Pd5Co3Ni2 (Cmmm)

Pd5Co3Ni2 was built from Fe5Co3Ni2 (Cmmm; itself made from CoFe by substitution) by replacing Fe by Pd.

The geometry is from PBE (420 eV cutoff) under symmetry constraints. Values from the machine-learned potential MACE-MPA-0 follow a separate relaxation.

Computing times, on virtual CPUs of a shared Intel Xeon (Granite Rapids) server
Method | k-points | One run
PBE | 9×9×11 | 1.8 min on 12 CPUs
MACE-MPA-0 | n/a | under 1 s on 1 CPU
One run is the wall time to compute the 10-atom cell from scratch, at fixed geometry with those k-points, plus any analysis of its bands, orbitals and charges, which differs between methods.

The density of states is a broadened average over interpolated bands, and can be 20% or more from the value at the Fermi level itself. Bulk Pd5Co3Ni2 was computed with parallel spins. At its relaxed geometry under PBE, the lower of two antiparallel starts ends about 65 meV per magnetic atom higher, and no other order was tried.

The crystal is orthorhombic (Cmmm). Its primitive cell in extended XYZ format, in Å:
10
Lattice="1.8981 -9.5077 0 1.8981 9.5077 0 0 0 3.6868" pbc="T T T"
Pd 1.898 -7.622 0
Pd 1.898 3.796 0
Pd 1.898 -3.796 0
Pd 1.898 7.622 0
Pd 1.898 0 0
Co 1.898 1.908 1.843
Co 1.898 -1.908 1.843
Co 0 0 1.843
Ni 1.898 -5.726 1.843
Ni 1.898 5.726 1.843

Property | Method and value
Formation energy (eV/atom) | PBE gives 0.057, MACE-MPA-0 gives 0.053
Spin moment per atom (μB) | PBE gives 0.90
Volume per atom (Å³) | PBE gives 13.31, MACE-MPA-0 gives 13.37
Bulk modulus (GPa) | MACE-MPA-0 gives 177
Density of states at E_F (states/eV per atom) | PBE gives 1.40

It has no band gap in PBE, and the states at the Fermi level are mainly Co d, Ni d and Pd d. r2SCAN in a DFT program has no result, as it didn't converge within the allowed steps.

At 0 K, MACE-MPA-0 finds no imaginary vibration in a supercell of 40 atoms. In PBE it is unstable against its elements.